Crystal record: InNi3 (I4/mmm)

This crystal was built from TaNi3 (I4/mmm) by replacing Ta by In.

Structure relaxed by PBEsol in the program VASP. Relaxed separately: the machine-learned potential SevenNet-l3i5.

Computing times, on virtual CPUs of a shared server
Method | k-points | One run
PBEsol (VASP) | 15×15×15 | 2.4 min on 1 CPU
r2SCAN (VASP) | 15×15×15 | 10 min on 4 CPUs
SevenNet-l3i5 | n/a | under 1 s on 1 CPU
One run is the wall time to compute the 4-atom cell from scratch, at fixed geometry with those k-points, plus any analysis of its bands, orbitals and charges, which differs between methods.

The properties listed below are for a state with no moment on Ni. The plasma energy is the unscreened one, from the bands' slopes on the Fermi surface, which was sampled on a fine grid of its own, and not on the k-mesh. It is not the plasmon's energy, which is shifted by transitions between bands. Among metals that have been measured, Drude fits to optical data mostly come within 10% of such values for simple and noble metals. They are up to about 40% lower for transition metals and their compounds, and lower still for strongly correlated ones. The mean over directions is a root mean square. The product ρλ of resistivity and mean free path follows from the Fermi surface alone, which was sampled on a fine grid of its own, and not on the k-mesh. It assumes one mean free path λ for all electrons, and gives neither ρ nor λ by itself. The smaller it is, the less resistivity a thin film's or wire's surfaces add. As a guide to real films it is rough: among metals that have been measured, fits to resistivity against thickness match it for some, and are larger for most, at times tenfold. The mean over directions is a harmonic one, and can be far from the value in any one direction: here the values in the basal plane and along c differ by a factor of up to 1.6.

The crystal is tetragonal (I4/mmm). Its primitive cell in JSON:
{"lattice_angstrom": [[-1.8834, 1.8834, 3.5177], [1.8834, -1.8834, 3.5177], [1.8834, 1.8834, -3.5177]], "species": ["Ni", "Ni", "Ni", "In"], "fractional": [[0.5, 0.5, 0.0], [0.75, 0.25, 0.5], [0.25, 0.75, 0.5], [0.0, 0.0, 0.0]]}

Property | PBEsol | SevenNet-l3i5
Formation energy (eV/atom) | −0.077 | −0.077
Volume per atom (Å³) | 12.48 | 13.00
Drude plasma energy (mean over directions), in eV | 4.33 | n/a
Resistivity times mean free path, ρλ (mean over directions), in 10⁻¹⁶ Ω m² | 9.2 | n/a

It has no band gap in PBEsol, and the states at the Fermi level are mainly Ni d.

A sample of this composition has been made, with a cell that fits Pm-3m (quoted by Yang et al., 2020).

At 0 K, SevenNet-l3i5 finds no imaginary vibration in a supercell of 32 atoms.